Ba3ZnO (Pm-3m)

This crystal was modelled from Ca3ZnO (Pm-3m) by replacing Ca by Ba.

We optimised the atoms and lattice with plane-wave r2SCAN in our DFT code, keeping the symmetry. For comparison we relaxed it with PBEsol (our DFT code).

Computing times, on virtual CPUs of a shared AMD EPYC server
Method | k-points | One run
r2SCAN (our DFT code) | 8×8×8 | 41 s on 1 CPU
r2SCAN (VASP) | 8×8×8 | not given
PBEsol (our DFT code) | 8×8×8 | 27 s on 1 CPU
SCAN (VASP) | 8×8×8 | not given
rMS-RPBEl (VASP) | 8×8×8 | not given
HSE06 (our DFT code) | 7×7×7 | 26 s on 6 CPUs
One run is the wall time to compute the 5-atom cell from scratch, at fixed geometry with those k-points, plus any analysis of its bands, orbitals and charges, which differs between methods.

A machine-learned potential finds that this structure, once disturbed, distorts and gains at least 36 meV per atom. The plasma energy is the unscreened one, from the bands' slopes on the Fermi surface, which was sampled on a fine grid of its own, and not on the k-mesh. It is not the plasmon's energy, which is shifted by transitions between bands. Among metals that have been measured, Drude fits to optical data mostly come within 10% of such values for simple and noble metals. They are up to about 40% lower for transition metals and their compounds, and lower still for strongly correlated ones. The product ρλ of resistivity and mean free path follows from the Fermi surface alone, which was sampled on a fine grid of its own, and not on the k-mesh. It assumes one mean free path λ for all electrons, and gives neither ρ nor λ by itself. The smaller it is, the less resistivity a thin film's or wire's surfaces add. As a guide to real films it is rough: among metals that have been measured, fits to resistivity against thickness match it for some, and are larger for most, at times tenfold.

Property | r2SCAN | PBEsol
Formation energy (eV/atom) | −1.128 | −1.048
Volume per atom (Å³) | 32.53 | 30.97
Drude plasma energy (mean over directions), in eV | 3.54 | 3.69
Resistivity times mean free path, ρλ (mean over directions), in 10⁻¹⁶ Ω m² | 18.1 | 16.0

It has no band gap in r2SCAN, and the states at the Fermi level are mainly Ba d and Zn p. It has none in HSE06 either.

At 0 K, PBEsol finds no imaginary vibration at the zone centre, though the machine-learned potential MACE-MPA-0 finds it unstable, with imaginary vibration in a supercell of 40 atoms (down to 34i cm⁻¹).

{"space_group": "Pm-3m (No. 221)", "abc_angstrom": [5.458, 5.458, 5.458], "angles": [90, 90, 90], "sites": [["O", "1b", 0.5, 0.5, 0.5], ["Ba", "3c", 0, 0.5, 0.5], ["Zn", "1a", 0, 0, 0]]}